Relaxed structures: SnGe13

One point defect at a time was put into SnGe13: Ge vacancy (site 1 of 7); Ge vacancy (site 2 of 7); Sn-on-Ge antisite (site 6 of 7). The perfect cell has 28 atoms. Its lattice was held, and the atoms relaxed.

SnGe13 (Imm2), relaxed in r2SCAN (our DFT code):
{"group": "Imm2", "cell": {"a": 4.06, "b": 28.429, "c": 5.738}, "sites": [["Ge", "2a", 0, 0, 0.2193], ["Ge", "4d", 0, 0.0742, 0.9988], ["Ge", "4d", 0, 0.1439, 0.2551], ["Ge", "4d", 0, 0.2141, 0.0017], ["Ge", "4d", 0, 0.2844, 0.254], ["Ge", "4d", 0, 0.3543, 0.001], ["Ge", "4d", 0, 0.4235, 0.2556], ["Sn", "2b", 0, 0.5, 0.9985]]}

SnGe13 (Imm2), relaxed in LDA (CP2K):
{"group": "Imm2", "cell": {"a": 4.0, "b": 27.991, "c": 5.649}, "sites": [["Ge", "2b", 0, 0.5, 0.2209], ["Ge", "4d", 0, 0.0763, 0.2554], ["Ge", "4d", 0, 0.1456, 0.0008], ["Ge", "4d", 0, 0.2156, 0.2538], ["Ge", "4d", 0, 0.2859, 0.0014], ["Ge", "4d", 0, 0.3561, 0.2549], ["Ge", "4d", 0, 0.4259, 0.9989], ["Sn", "2a", 0, 0, 0.9986]]}

A neutral Ge vacancy (site 1 of 7) in SnGe13 (Imm2), 28-atom cell, relaxed in r2SCAN (our DFT code):
27
Lattice="4.0601 0 -5.7376 4.0601 0 5.7376 -2.0301 -14.2145 -2.8688" pbc="T T T"
Ge 4.062 -10.235 -5.704
Ge 2.039 -6.165 -4.34
Ge 2.072 -10.313 -4.222
Ge 2.033 -4.031 -2.991
Ge 2.04 -8.22 -2.855
Ge 2.065 -12.377 -2.78
Ge 6.057 -12.391 -2.778
Ge 6.079 -8.285 -2.841
Sn 6.092 -0.111 -2.824
Ge 0 -12.185 -1.471
Ge 0.017 -4.162 -1.52
Ge 4.044 -4.214 -1.509
Ge 3.775 -0.027 -1.506
Ge 4.056 -8.384 -1.381
Ge 0.002 -8.224 -1.427
Sn 4.06 -13.213 -0.909
Ge 0.064 -2.104 -0.137
Ge 3.998 -2.128 -0.133
Ge 4.048 -6.263 -0.021
Ge 0.013 -6.177 -0.04
Ge 4.057 -10.485 0.115
Ge 2.028 -2.249 1.349
Ge 6.092 -1.899 1.252
Ge 2.02 -6.272 1.422
Ge 1.984 -10.347 1.521
Ge 2.029 -4.235 2.82
Ge 4.348 -0.023 4.229

A neutral Ge vacancy (site 1 of 7) in SnGe13 (Imm2), 28-atom cell, relaxed in PBEsol (our DFT code):
27
Lattice="4.059 0 -5.7368 4.059 0 5.7368 -2.0295 -14.2073 -2.8684" pbc="T T T"
Ge 4.061 -10.233 -5.7
Ge 2.036 -6.151 -4.331
Ge 2.064 -10.311 -4.226
Ge 2.032 -4.011 -2.982
Ge 2.036 -8.214 -2.857
Ge 2.051 -12.386 -2.802
Ge 6.069 -12.405 -2.798
Ge 6.08 -8.287 -2.84
Sn 6.091 -0.111 -2.778
Ge 0.001 -12.189 -1.463
Ge 0.017 -4.155 -1.506
Ge 4.042 -4.21 -1.495
Ge 3.697 -0.046 -1.535
Ge 4.054 -8.387 -1.382
Ge 0.003 -8.221 -1.422
Sn 4.059 -13.174 -0.979
Ge 0.06 -2.093 -0.121
Ge 3.998 -2.119 -0.12
Ge 4.046 -6.265 -0.02
Ge 0.013 -6.171 -0.032
Ge 4.056 -10.493 0.095
Ge 6.088 -1.868 1.277
Ge 2.021 -6.271 1.429
Ge 2.027 -2.237 1.366
Ge 1.992 -10.35 1.516
Ge 2.029 -4.231 2.829
Ge 4.427 -0.042 4.199

A neutral Ge vacancy (site 1 of 7) in SnGe13 (Imm2), 28-atom cell, relaxed in LDA (CP2K):
27
Lattice="3.9996 0 -5.6489 3.9996 0 5.6489 -1.9998 -13.9957 -2.8245" pbc="T T T"
Ge 4.002 -10.083 -5.617
Ge 2.008 -6.063 -4.267
Ge 2.038 -10.155 -4.162
Ge 2.002 -3.96 -2.934
Ge 2.025 -12.195 -2.753
Ge 5.976 -12.212 -2.751
Ge 5.99 -8.161 -2.797
Ge 2.007 -8.093 -2.812
Sn 6.001 -0.111 -2.759
Ge 0.015 -4.096 -1.485
Ge 3.985 -4.148 -1.475
Ge 3.68 -0.041 -1.502
Ge 0 -12.011 -1.445
Ge 3.995 -8.256 -1.362
Ge 0.002 -8.1 -1.402
Sn 3.999 -12.976 -0.95
Ge 0.061 -2.068 -0.121
Ge 3.94 -2.093 -0.118
Ge 3.987 -6.17 -0.017
Ge 0.013 -6.083 -0.034
Ge 3.996 -10.329 0.102
Ge 1.998 -2.208 1.341
Ge 6 -1.847 1.254
Ge 1.991 -6.175 1.406
Ge 1.957 -10.191 1.493
Ge 1.999 -4.169 2.784
Ge 4.324 -0.038 4.144

A neutral Ge vacancy (site 2 of 7) in SnGe13 (Imm2), 28-atom cell, relaxed in r2SCAN (our DFT code):
27
Lattice="4.0601 0 -5.7376 4.0601 0 5.7376 -2.0301 -14.2145 -2.8688" pbc="T T T"
Ge 4.062 -10.162 -5.65
Ge 1.745 -14.169 -4.321
Ge 2.039 -6.092 -4.286
Ge 2.072 -10.24 -4.168
Ge 6.089 -4.162 -2.864
Ge 2.033 -3.958 -2.937
Ge 6.079 -8.212 -2.787
Ge 2.04 -8.147 -2.801
Sn 6.092 -0.038 -2.77
Ge 2.065 -12.304 -2.726
Ge 6.057 -12.318 -2.724
Ge 0.017 -4.09 -1.466
Ge 4.044 -4.141 -1.455
Ge 0 -12.112 -1.417
Ge 0.002 -8.151 -1.373
Ge 4.056 -8.311 -1.327
Sn 4.061 -13.14 -0.856
Ge 3.998 -2.055 -0.079
Ge 0.064 -2.031 -0.083
Ge 4.048 -6.191 0.033
Ge 0.013 -6.104 0.014
Ge 4.057 -10.412 0.169
Ge 6.092 -1.826 1.306
Ge 2.318 -14.164 1.414
Ge 2.028 -2.176 1.403
Ge 2.02 -6.199 1.476
Ge 1.984 -10.274 1.575

A neutral Ge vacancy (site 2 of 7) in SnGe13 (Imm2), 28-atom cell, relaxed in PBEsol (our DFT code):
27
Lattice="4.059 0 -5.7368 4.059 0 5.7368 -2.0295 -14.2073 -2.8684" pbc="T T T"
Ge 4.072 -6.099 -5.715
Ge 4.061 -10.161 -5.646
Ge 1.667 -14.18 -4.349
Ge 2.036 -6.078 -4.277
Ge 2.064 -10.238 -4.172
Ge 6.088 -4.158 -2.853
Ge 2.032 -3.938 -2.928
Ge 6.08 -8.214 -2.786
Ge 2.036 -8.141 -2.803
Ge 2.051 -12.314 -2.748
Ge 6.069 -12.332 -2.745
Sn 6.091 -0.038 -2.724
Ge 0.017 -4.082 -1.452
Ge 0.001 -12.117 -1.409
Ge 0.003 -8.148 -1.367
Ge 4.042 -4.137 -1.441
Ge 4.054 -8.314 -1.328
Sn 4.059 -13.101 -0.926
Ge 0.06 -2.02 -0.067
Ge 3.998 -2.046 -0.066
Ge 4.046 -6.192 0.034
Ge 4.056 -10.42 0.149
Ge 6.088 -1.795 1.331
Ge 2.398 -14.177 1.384
Ge 2.027 -2.164 1.42
Ge 2.021 -6.198 1.484
Ge 1.992 -10.277 1.57

A neutral Ge vacancy (site 2 of 7) in SnGe13 (Imm2), 28-atom cell, relaxed in LDA (CP2K):
27
Lattice="3.9996 0 -5.6489 3.9996 0 5.6489 -1.9998 -13.9957 -2.8245" pbc="T T T"
Ge 4.002 -10.012 -5.564
Ge 4.012 -6.011 -5.629
Ge 1.68 -13.965 -4.273
Ge 2.008 -5.991 -4.214
Ge 2.038 -10.083 -4.109
Ge 2.002 -3.888 -2.881
Ge 2.007 -8.021 -2.758
Ge 5.999 -4.097 -2.812
Ge 2.025 -12.124 -2.7
Ge 5.976 -12.14 -2.698
Ge 5.99 -8.089 -2.744
Sn 6.001 -0.039 -2.706
Ge 0 -11.939 -1.392
Ge 3.985 -4.076 -1.422
Ge 0.015 -4.024 -1.432
Ge 3.996 -8.184 -1.309
Ge 0.002 -8.028 -1.348
Sn 3.999 -12.905 -0.897
Ge 0.061 -1.997 -0.068
Ge 3.94 -2.021 -0.065
Ge 3.987 -6.098 0.036
Ge 3.996 -10.257 0.155
Ge 6 -1.775 1.308
Ge 2.324 -13.962 1.373
Ge 1.998 -2.136 1.394
Ge 1.957 -10.119 1.546
Ge 1.991 -6.104 1.459

A neutral Sn-on-Ge antisite (site 6 of 7) in SnGe13 (Imm2), 28-atom cell, relaxed in r2SCAN (our DFT code):
28
Lattice="4.0601 0 -5.7376 4.0601 0 5.7376 -2.0301 -14.2145 -2.8688" pbc="T T T"
Ge 3.971 -6.086 -5.829
Sn 4.062 -14.169 -5.713
Ge 4.067 -2.105 -5.714
Ge 2.03 -10.129 -4.331
Ge 2.03 -6.129 -4.338
Ge 2.029 -14.202 -4.124
Ge 2.029 -12.102 -2.854
Ge 2.029 -8.13 -2.887
Ge 2.029 -4.137 -2.882
Sn 2.028 -0.002 -2.852
Ge 6.092 -12.149 -2.848
Ge 6.091 -8.269 -2.836
Ge 6.091 -4.006 -2.835
Ge 4.06 -12.05 -1.463
Ge 0 -12.023 -1.464
Ge -0.003 -8.118 -1.46
Ge 4.063 -8.125 -1.46
Ge -0.002 -4.057 -1.467
Ge 4.062 -4.049 -1.468
Ge 4.148 -6.086 -0.093
Ge 0.007 -10.078 0.011
Ge 4.053 -10.094 0.008
Ge 4.053 -2.086 0.019
Ge 2.03 -10.2 1.408
Sn 2.03 -6.136 1.408
Ge 6.089 -2.168 1.403
Ge 2.031 -2.099 1.407
Ge 4.061 -0.02 4.485

A neutral Sn-on-Ge antisite (site 6 of 7) in SnGe13 (Imm2), 28-atom cell, relaxed in PBEsol (our DFT code):
28
Lattice="4.059 0 -5.7368 4.059 0 5.7368 -2.0295 -14.2073 -2.8684" pbc="T T T"
Ge 3.969 -6.082 -5.827
Sn 4.062 -14.158 -5.717
Ge 4.066 -10.067 -5.724
Ge 4.066 -2.107 -5.713
Ge 2.029 -10.124 -4.331
Ge 2.029 -6.128 -4.335
Ge 2.029 -14.195 -4.123
Ge 2.028 -12.096 -2.855
Ge 2.029 -8.127 -2.884
Ge 2.029 -4.138 -2.88
Sn 2.028 -0.002 -2.857
Ge 6.09 -12.146 -2.848
Ge 6.089 -8.271 -2.833
Ge 6.09 -4.007 -2.835
Ge 0 -12.011 -1.464
Ge 4.058 -12.041 -1.463
Ge -0.001 -8.11 -1.461
Ge 4.061 -8.117 -1.461
Ge 0 -4.055 -1.467
Ge 4.06 -4.045 -1.468
Ge 4.148 -6.08 -0.092
Ge 4.052 -10.085 0.009
Ge 4.052 -2.085 0.018
Ge 2.03 -10.2 1.406
Sn 2.029 -6.138 1.409
Ge 6.087 -2.169 1.403
Ge 2.03 -2.096 1.408
Ge 4.061 -0.023 4.485

A neutral Sn-on-Ge antisite (site 6 of 7) in SnGe13 (Imm2), 28-atom cell, relaxed in LDA (CP2K):
28
Lattice="3.9996 0 -5.6489 3.9996 0 5.6489 -1.9998 -13.9957 -2.8245" pbc="T T T"
Ge 3.915 -5.992 -5.734
Sn 4.001 -13.952 -5.627
Ge 4.007 -2.07 -5.627
Ge 2 -9.975 -4.263
Ge 1.999 -6.034 -4.268
Ge 1.999 -13.984 -4.07
Ge 6.001 -11.964 -2.806
Ge 1.998 -11.919 -2.811
Ge 6 -8.139 -2.792
Ge 1.999 -8.006 -2.84
Ge 1.999 -4.072 -2.836
Ge 6 -3.946 -2.792
Sn 1.998 -0.002 -2.809
Ge 4 -11.869 -1.44
Ge 0 -11.841 -1.441
Ge -0.002 -7.992 -1.436
Ge 4.002 -7.999 -1.436
Ge -0.001 -3.994 -1.443
Ge 4.001 -3.986 -1.443
Ge 4.084 -5.992 -0.087
Ge 0.007 -9.923 0.011
Ge 3.993 -9.94 0.008
Ge 3.993 -2.052 0.018
Ge 2 -10.043 1.386
Sn 2 -6.04 1.388
Ge 2.001 -2.063 1.386
Ge 5.999 -2.131 1.382
Ge 4 -0.02 4.406
